Orthorhombic Ta5CrC3N3 from first principles

This crystal was modelled from Ta5NbC3N3 (Imm2; itself made from TaN by substitution) by replacing Nb by Cr.

How was it computed?
Structure relaxed by PBEsol in the program VASP. Relaxed separately: the machine-learned potential PET-OMat-S.

Computing times, on virtual CPUs of a shared server
Method | k-points | One run
PBEsol (VASP) | 8×8×8 | 3 min on 4 CPUs
PET-OMat-S | n/a | under 1 s on 1 CPU
One run is the wall time to compute the 12-atom cell from scratch, at fixed geometry with those k-points, plus any analysis of its bands, orbitals and charges, which differs between methods.

The density of states is a broadened average over interpolated bands, and can be 20% or more from the value at the Fermi level itself. The properties listed below are for a state with no moment on Cr. The formation energy's elemental references include diamond-cubic C.

Where are the atoms?
The crystal is orthorhombic (Imm2). Its primitive cell in POSCAR format:
Ta5CrC3N3
1.0
-2.889 -4.5053 -2.5933
2.889 4.5053 -2.5933
2.889 -4.5053 2.5933
C N Cr Ta
3 3 1 5
Direct
0.6129 0.8083 0.8046
0.3646 0.8646 0.5
0.0036 0.8083 0.1954
0.3928 0.3928 0
0.9973 0.3103 0.6869
0.6234 0.3103 0.3131
0.9951 0.4951 0.5
0.0051 0.0051 0
0.668 0.2494 0.9149
0.3345 0.7531 0.0851
0.668 0.7531 0.4186
0.3345 0.2494 0.5814

What does the calculation predict?
Formation energy (eV/atom): PBEsol gives −0.685, PET-OMat-S gives −0.611
Volume per atom (Å³): PBEsol gives 11.25, PET-OMat-S gives 11.49
Bulk modulus (GPa): PET-OMat-S gives 289
Density of states within 0.4 eV of E_F (states/eV per atom): PBEsol gives 0.29

It has no band gap in PBEsol, and the states at the Fermi level are mainly Ta d and Cr d.

What is known of its stability?
At 0 K, PET-OMat-S finds no imaginary vibration at the zone centre.